Sr4CaAl9 (R-3m)

The starting structure is a calculated one, made by putting other elements into a structure from the Materials Project or the Crystallography Open Database and relaxing it with the learned potential PET-OMat.

The geometry is from r2SCAN (our DFT code, 500 eV cutoff) under symmetry constraints. Values from PBEsol (our DFT code), the machine-learned potential SevenNet-0 and the hybrid HSE06 (our DFT code) follow a separate relaxation.

Computing times, on virtual CPUs of a shared AMD EPYC server
Method | k-points | One run
r2SCAN (our DFT code) | 7×7×7 | 98 s on 1 CPU
r2SCAN (VASP) | 7×7×7 | not given
PBEsol (our DFT code) | 7×7×7 | 51 s on 1 CPU
v2-sregTM (VASP) | 7×7×7 | not given
r2SCAN+SOC (our DFT code) | 7×7×7 | 2.1 min on 2 CPUs
HSE06 (our DFT code) | 7×7×7 | 32 s on 16 CPUs
SevenNet-0 | n/a | under 1 s on 1 CPU
One run is the wall time to compute the 14-atom cell from scratch, at fixed geometry with those k-points, plus any analysis of its bands, orbitals and charges, which differs between methods.

HSE06 tends to make a metal's bands too wide and its moments too large, so a GGA is often nearer to measurement. The density of states is a broadened average over interpolated bands, and can be 20% or more from the value at the Fermi level itself. The k-mesh alone can make changes of about 3% in the density of states, so its trend here is hardly resolved.

The crystal is trigonal (R-3m). Its primitive cell in POSCAR format:
Sr4CaAl9
1.0
-5.8183 0 0
2.9091 5.0388 0
2.9091 -1.6796 -11.8605
Al Ca Sr
9 1 4
Direct
0 0.5 0.5
0.2491 0.6245 0.8736
0.7509 0.3755 0.1264
0.4718 0.7359 0.6981
0.5282 0.2641 0.3019
0.9622 0.2263 0.6981
0.0378 0.7737 0.3019
0.9622 0.7359 0.6981
0.0378 0.2641 0.3019
0 0 0
0.6327 0.8163 0.449
0.3673 0.1837 0.551
0.4313 0.7156 0.1469
0.5687 0.2844 0.8531

Method | Formation energy (eV/atom) | Bulk modulus (GPa) | Density of states within 0.4 eV of E_F (states/eV per atom) | Shear modulus (GPa)
r2SCAN | −0.286 | n/a | 0.41 | n/a
PBEsol | −0.260 | 47 | 0.45 | 33
SevenNet-0 | −0.261 | 44 | n/a | 15
HSE06 | −0.266 | 45 | 0.36 | 33

At 0 K, PBEsol finds no imaginary vibration at the zone centre.